Relaxed structures: Ru

In pure Ru, one Ru atom in 27 was replaced by Fe, Co or Rh. All runs used one cell of 27 atoms, in which the atoms and the lattice relaxed.

Fe substituting for Ru in Ru (Fm-3m), 1 in 27, spin-polarized, relaxed in LAK (VASP):
{"group": "Fm-3m", "cell": {"a": 11.511}, "sites": [["Fe", "4a", 0, 0, 0], ["Ru", "24e", 0, 0, 0.3329], ["Ru", "32f", 0.1667, 0.1667, 0.3333], ["Ru", "48h", 0, 0.1677, 0.1677]]}

Co substituting for Ru in Ru (Fm-3m), 1 in 27, relaxed in LAK (VASP):
{"group": "Fm-3m", "cell": {"a": 11.482}, "sites": [["Co", "4a", 0, 0, 0], ["Ru", "24e", 0, 0, 0.3332], ["Ru", "32f", 0.1666, 0.1666, 0.3334], ["Ru", "48h", 0, 0.1659, 0.1659]]}

Rh substituting for Ru in Ru (Fm-3m), 1 in 27, relaxed in PBEsol (VASP):
{"group": "Fm-3m", "cell": {"a": 11.303}, "sites": [["Rh", "4a", 0, 0, 0], ["Ru", "24e", 0, 0, 0.3333], ["Ru", "32f", 0.1665, 0.1665, 0.3335], ["Ru", "48h", 0, 0.1673, 0.1673]]}

Rh substituting for Ru in Ru (Fm-3m), 1 in 27, relaxed in LAK (VASP):
{"group": "Fm-3m", "cell": {"a": 11.517}, "sites": [["Rh", "4a", 0, 0, 0], ["Ru", "24e", 0, 0, 0.3332], ["Ru", "32f", 0.1664, 0.1664, 0.3336], ["Ru", "48h", 0, 0.1677, 0.1677]]}
